Relaxed structures: MoFePt2

Films of MoFePt2 with (110) faces were cut to different thicknesses. Each has the bulk's composition, and bare surfaces. The in-plane lattice was held at the bulk's, and all atoms relaxed.

MoFePt2 (P4/mmm), spin-polarized, relaxed in PBEsol (VASP):
{"group": "P4/mmm", "cell": {"a": 2.707, "c": 7.726}, "sites": [["Fe", "1b", 0, 0, 0.5], ["Mo", "1a", 0, 0, 0], ["Pt", "2h", 0.5, 0.5, 0.2577]]}

The (110) surface of MoFePt2 (P4/mmm), 3.8 Å film, spin-polarized, relaxed in PBEsol (VASP):
8
Lattice="7.7255 0 0 0 3.828 0 0 0 14.9149" pbc="T T F"
Pt 1.987 0 6.528
Pt 5.738 0 6.528
Mo 0 1.914 6.655
Fe 3.863 1.914 6.651
Mo 0 0 8.26
Fe 3.863 0 8.264
Pt 1.987 1.914 8.387
Pt 5.738 1.914 8.387

The (110) surface of MoFePt2 (P4/mmm), 5.7 Å film, spin-polarized, relaxed in PBEsol (VASP):
12
Lattice="7.7255 0 0 0 3.828 0 0 0 16.8297" pbc="T T F"
Pt 1.981 0 6.545
Pt 5.745 0 6.545
Mo 0 1.914 6.561
Fe 3.863 1.914 6.605
Mo 0 0 8.415
Fe 3.863 0 8.415
Pt 1.945 1.914 8.415
Pt 5.78 1.914 8.415
Fe 3.863 1.914 10.225
Pt 1.981 0 10.285
Pt 5.745 0 10.285
Mo 0 1.914 10.269

The (110) surface of MoFePt2 (P4/mmm), 7.7 Å film, spin-polarized, relaxed in PBEsol (VASP):
16
Lattice="7.7255 0 0 0 3.828 0 0 0 18.7446" pbc="T T F"
Pt 2.044 0 6.553
Pt 5.681 0 6.553
Mo 0 1.914 6.573
Fe 3.863 1.914 6.626
Mo 0 0 8.247
Fe 3.863 0 8.41
Pt 1.972 1.914 8.427
Pt 5.754 1.914 8.427
Pt 1.972 0 10.318
Pt 5.754 0 10.318
Fe 3.863 1.914 10.335
Mo 0 1.914 10.497
Fe 3.863 0 12.119
Mo 0 0 12.172
Pt 2.044 1.914 12.191
Pt 5.681 1.914 12.191
